Relaxed structures: SnSi2CGe2

Superlattices of SnSi2CGe2 and ZrSi2CGe2 were built with (001) interfaces. Each has n planes of Sn and then n of Zr, and n was varied. Indices refer to the conventional cell of the ordered crystal (Imm2). Each stands free: its atoms and lattice relaxed, so the two kinds of layer share one in-plane lattice. The two pure crystals are given unstrained, in the same structure.

ZrSnSi4C2Ge4 (Pmm2), 2 + 2 superlattice, relaxed in PBEsol (VASP):
{"group": "Pmm2", "cell": {"a": 3.291, "b": 3.913, "c": 34.901}, "sites": [["C", "1b", 0, 0.5, 0.0469], ["C", "1b", 0, 0.5, 0.5484], ["C", "1c", 0.5, 0, 0.2968], ["C", "1c", 0.5, 0, 0.7983], ["Ge", "1b", 0, 0.5, 0.2037], ["Ge", "1b", 0, 0.5, 0.3655], ["Ge", "1b", 0, 0.5, 0.7027], ["Ge", "1b", 0, 0.5, 0.8665], ["Ge", "1c", 0.5, 0, 0.1158], ["Ge", "1c", 0.5, 0, 0.4535], ["Ge", "1c", 0.5, 0, 0.6161], ["Ge", "1c", 0.5, 0, 0.9541], ["Si", "1a", 0, 0, 0.165], ["Si", "1a", 0, 0, 0.3217], ["Si", "1a", 0, 0, 0.6647], ["Si", "1a", 0, 0, 0.8271], ["Si", "1d", 0.5, 0.5, 0.0732], ["Si", "1d", 0.5, 0.5, 0.4153], ["Si", "1d", 0.5, 0.5, 0.5766], ["Si", "1d", 0.5, 0.5, 0.9154], ["Sn", "1a", 0, 0, 0.5167], ["Sn", "1d", 0.5, 0.5, 0.7663], ["Zr", "1a", 0, 0, 0.0203], ["Zr", "1d", 0.5, 0.5, 0.2695]]}

ZrSi2CGe2 (Imm2), relaxed in PBEsol (VASP):
{"group": "Imm2", "cell": {"a": 3.154, "b": 3.878, "c": 18.112}, "sites": [["C", "2a", 0, 0, 0.0931], ["Ge", "2a", 0, 0, 0.4098], ["Ge", "2a", 0, 0, 0.7295], ["Si", "2b", 0, 0.5, 0.3337], ["Si", "2b", 0, 0.5, 0.646], ["Zr", "2b", 0, 0.5, 0.0379]]}
